ScGaAl2N4 (Pmm2)

The starting structure is that of ScN (Fm-3m), with 1/2 of the Sc replaced by Al and 1/4 of the Sc replaced by Ga in one ordered arrangement.

How was it computed?
Structure relaxed by PBEsol in the program VASP. Relaxed separately: the machine-learned potential PET-OMat-S.

What does the calculation predict?
Property | PBEsol | PET-OMat-S
Formation energy (eV/atom) | −1.169 | −1.040
Mean static permittivity | 46.0 | n/a
Bulk modulus (GPa) | 234 | 216
Mean electronic permittivity | 7.31 | n/a
Shear modulus (GPa) | 171 | 156

What is known of its stability?
At 0 K, PBEsol finds no imaginary vibration at the zone centre.

Where are the atoms?
The crystal is orthorhombic (Pmm2). Its primitive cell in POSCAR format:
ScGaAl2N4
1.0
4.2594 0 0
0 4.2574 0
0 0 8.3131
N Al Sc Ga
8 4 2 2
Direct
0.5 0.5 0.2374
0.5 0 0.5015
0.5 0.5 0.764
0.5 0 0.0006
0 0 0.2572
0 0.5 0.505
0 0 0.745
0 0.5 0.9894
0 0 0.5017
0.5 0.5 0.9981
0.5 0 0.2482
0.5 0 0.7545
0 0.5 0.2447
0.5 0.5 0.5061
0 0 0.9966
0 0.5 0.7498

Sc has 6 N at 2.12 to 2.23 Å; Al has 6 N at 1.95 to 2.13 Å; Ga has 6 N at 1.99 to 2.17 Å.

Computing times, on virtual CPUs of a shared server
Method | k-points | One run
PBEsol (VASP) | 6×6×3 | 2.4 min on 4 CPUs
mBJ (VASP) | 6×6×3 | 2.4 min on 8 CPUs
PBE0 (VASP) | 4×4×2 | 35 min on 16 CPUs
PET-OMat-S | n/a | under 1 s on 1 CPU
One run is the wall time to compute the 16-atom cell from scratch, at fixed geometry with those k-points, plus any analysis of its bands, orbitals and charges, which differs between methods.